Computed properties of ZrNbMoN3 (P21/m)

The starting structure is that of NbN (P6_3/mmc), with 1/3 of the Nb replaced by Zr and 1/3 of the Nb replaced by Mo in one ordered arrangement.

Quantum ESPRESSO relaxed the cell in PBEsol, with GBRV 1.5 ultrasoft PBEsol pseudopotentials, cutoffs of 50 Ry for the orbitals and 400 Ry for the density, and Gaussian smearing of 0.1 eV. A copy was also relaxed with the machine-learned potential MACE-MPA-0.

Computing times, on virtual CPUs of a shared server
Method | k-points | One run
PBEsol (Quantum ESPRESSO) | 8×6×8 | 3.6 min on 16 CPUs
MACE-MPA-0 | n/a | under 1 s on 1 CPU
One run is the wall time to compute the 12-atom cell from scratch, at fixed geometry with those k-points, plus any analysis of its bands, orbitals and charges, which differs between methods.

The density of states is a broadened average over interpolated bands, and can be 20% or more from the value at the Fermi level itself.

Formation energy (eV/atom): PBEsol gives −1.271, MACE-MPA-0 gives −0.978
Volume per atom (Å³): PBEsol gives 10.58, MACE-MPA-0 gives 11.19
Density of states within 0.4 eV of E_F (states/eV per atom): PBEsol gives 0.22

It has no band gap in PBEsol, and the states at the Fermi level are mainly Mo d and Nb d.

At 0 K, MACE-MPA-0 finds it unstable against strain.

Monoclinic, P21/m (No. 11), with a = 5.133 Å, b = 5.523 Å, c = 5.156 Å, β = 119.7°
N 4f (0.152, 0.500, 0.329), 2b (1/2, 0, 0)
Zr 2e (0.500, 1/4, 0.335)
Nb 2e (0.169, 3/4, 0.002)
Mo 2e (0.170, 1/4, 0.669)